Relaxed structures: BeTiCTe

One point defect at a time was put into BeTiCTe: Be vacancy; C vacancy; Te vacancy. The perfect cell has 28 atoms. Its lattice was held, and the atoms relaxed.

A neutral Be vacancy in BeTiCTe (R3m), 28-atom cell, relaxed in PBEsol (VASP):
{"group": "R3", "cell": {"a": 8.783, "c": 18.818}, "sites": [["Be", "9b", 0.0402, 0.8163, 0.688], ["Be", "9b", 0.1454, 0.4382, 0.0243], ["C", "3a", 0, 0, 0.3618], ["C", "9b", 0.0514, 0.6081, 0.6946], ["C", "9b", 0.1349, 0.428, 0.3578], ["Te", "3a", 0, 0, 0.0114], ["Te", "9b", 0.0546, 0.8025, 0.5582], ["Te", "9b", 0.1163, 0.4247, 0.8925], ["Ti", "3a", 0, 0, 0.4605], ["Ti", "9b", 0.0067, 0.7955, 0.1252], ["Ti", "9b", 0.1637, 0.4434, 0.4553]]}

A neutral C vacancy in BeTiCTe (R3m), 28-atom cell, relaxed in PBEsol (VASP):
{"group": "R3", "cell": {"a": 8.783, "c": 18.818}, "sites": [["Be", "3a", 0, 0, 0.7457], ["Be", "9b", 0.0238, 0.4075, 0.4077], ["Be", "9b", 0.0377, 0.8087, 0.4073], ["C", "9b", 0.0381, 0.8051, 0.7427], ["C", "9b", 0.1423, 0.4409, 0.08], ["Te", "3a", 0, 0, 0.618], ["Te", "9b", 0.038, 0.806, 0.2732], ["Te", "9b", 0.1261, 0.4352, 0.6124], ["Ti", "3a", 0, 0, 0.1775], ["Ti", "9b", 0.0011, 0.7927, 0.8412], ["Ti", "9b", 0.1622, 0.4421, 0.1796]]}

A neutral Te vacancy in BeTiCTe (R3m), 28-atom cell, relaxed in PBEsol (VASP):
{"group": "R3", "cell": {"a": 8.783, "c": 18.818}, "sites": [["Be", "3a", 0, 0, 0.4566], ["Be", "9b", 0.0379, 0.8066, 0.1246], ["Be", "9b", 0.1489, 0.4285, 0.4563], ["C", "3a", 0, 0, 0.7977], ["C", "9b", 0.0432, 0.814, 0.4613], ["C", "9b", 0.1406, 0.4294, 0.7858], ["Te", "9b", 0.065, 0.5742, 0.665], ["Te", "9b", 0.1519, 0.4415, 0.323], ["Ti", "3a", 0, 0, 0.8967], ["Ti", "9b", 0.0486, 0.7702, 0.5584], ["Ti", "9b", 0.1181, 0.4214, 0.8831]]}
